Relaxed structures: InGaSb2

Films of InGaSb2 with (010) faces were cut to different thicknesses. Each has the bulk's composition, and bare surfaces. Indices refer to the conventional cell of the ordered crystal (Cm). The in-plane lattice was held at the bulk's, and all atoms relaxed.

InGaSb2 (Cm), relaxed in PBE (VASP):
{"group": "Cm", "cell": {"a": 6.43, "b": 5.824, "c": 6.393, "beta": 118.56}, "sites": [["Ga", "2a", 0.0066, 0.5, 0.9119], ["In", "2a", 0.4868, 0, 0.3683], ["Sb", "2a", 0.0346, 0, 0.5143], ["Sb", "2a", 0.472, 0.5, 0.9555]]}

The (010) surface of InGaSb2 (Cm), 5.8 Å film, relaxed in PBE (VASP):
8
Lattice="6.392 -0.0022 0 -3.0715 5.6489 0 0 0 15.9124" pbc="T T F"
Sb 1.189 2.663 6.161
Sb 4.529 2.983 6.161
In 4.394 -0.001 6.983
Ga 1.198 0 7.268
Ga -0.337 2.824 8.644
In 2.858 2.823 8.929
Sb 6.065 0.158 9.751
Sb -0.347 5.488 9.751

The (010) surface of InGaSb2 (Cm), 8.7 Å film, relaxed in PBE (VASP):
12
Lattice="6.392 -0.0022 0 -3.0715 5.6489 0 0 0 18.8249" pbc="T T F"
Sb 1.173 2.633 6.122
In 1.578 5.581 6.464
Sb 4.753 2.987 6.621
Ga 1.432 0.083 7.046
Sb 6.134 0.222 9.412
Ga -1.278 2.842 9.412
In 2.005 2.823 9.412
Sb -0.016 5.424 9.412
Ga 1.432 0.083 11.779
Sb 4.753 2.987 12.203
In 1.578 5.581 12.361
Sb 1.173 2.633 12.703

The (010) surface of InGaSb2 (Cm), 11.6 Å film, relaxed in PBE (VASP):
16
Lattice="6.392 -0.0022 0 -3.0715 5.6489 0 0 0 21.7373" pbc="T T F"
Sb 1.126 2.644 5.991
Sb 4.595 3.002 5.991
In 4.396 -0.001 6.807
Ga 1.199 0 7.104
Ga -0.342 2.824 8.478
In 2.853 2.823 8.932
Sb 6.025 0.202 9.573
Sb -0.303 5.444 9.573
Sb 1.233 2.62 12.165
Sb 4.489 3.026 12.165
In 4.389 -0.001 12.805
Ga 1.194 0 13.259
Ga -0.336 2.824 14.634
In 2.86 2.823 14.931
Sb 6.13 0.177 15.746
Sb -0.409 5.468 15.746
